Relaxed structures: Al7GaP4As4

The amount of Ge in Al7GaP4As4 was varied, by putting it in place of one As atom (next to 4 Al) in cells of 32 and 16 atoms. In each cell the atoms and the lattice relaxed.

Ge substituting for As (next to 4 Al) in Al7GaP4As4 (Pmm2), 12.5% Ge, relaxed in PBE (VASP):
32
Lattice="0 -7.9433 5.6359 0 7.9452 5.6386 -7.9444 0.0009 5.6373" pbc="T T T"
P -1.992 0.006 2.832
Al 0 -3.972 4.172
Al -3.982 0.001 4.174
Al 0 0.001 4.176
Al 0 3.993 4.164
As 0 -5.961 5.633
As -3.979 -1.977 5.643
As 0 -1.987 5.637
As -3.972 1.976 5.643
As 0 1.993 5.633
Ge 0 5.955 5.636
Al -1.985 -5.965 7.093
Al -5.981 -1.983 7.11
Al -1.986 -1.986 7.1
Al -5.959 1.979 7.095
Al -1.984 1.999 7.094
Al -1.963 5.961 7.112
P -1.989 -3.978 8.438
P -1.99 0.009 8.441
P -5.955 3.966 8.44
P -5.954 -3.974 8.464
P -5.952 0.007 8.469
P -1.991 3.971 8.465
Ga -3.963 -3.972 9.825
Al -3.963 0.002 9.811
Al 0 -0.018 9.804
Ga -3.982 3.973 9.826
As -3.965 -1.976 11.281
As -3.972 1.977 11.28
Al -5.958 -1.985 12.737
Al -5.96 2 12.731
P -5.955 0.009 14.079

Ge substituting for As (next to 4 Al) in Al7GaP4As4 (Pmm2), 25% Ge, relaxed in PBE (VASP):
16
Lattice="0 0.0004 -5.7612 0 7.8661 -0.0006 7.8716 0 0" pbc="T T T"
As 0 1.97 -5.759
As 3.936 1.953 -5.755
Ge 0 5.899 -5.759
Al 1.978 1.968 -4.283
Al 5.893 1.968 -4.283
Al 1.958 5.9 -4.222
Al 5.914 5.9 -4.222
P 1.988 0.022 -2.881
P 5.883 0.022 -2.881
P 1.987 3.914 -2.884
P 5.885 3.914 -2.884
Al 3.936 0.011 -1.485
Al 0 3.945 -1.543
Ga 3.936 3.917 -1.47
Al 0 7.856 -1.541
As 3.936 5.906 -0.001
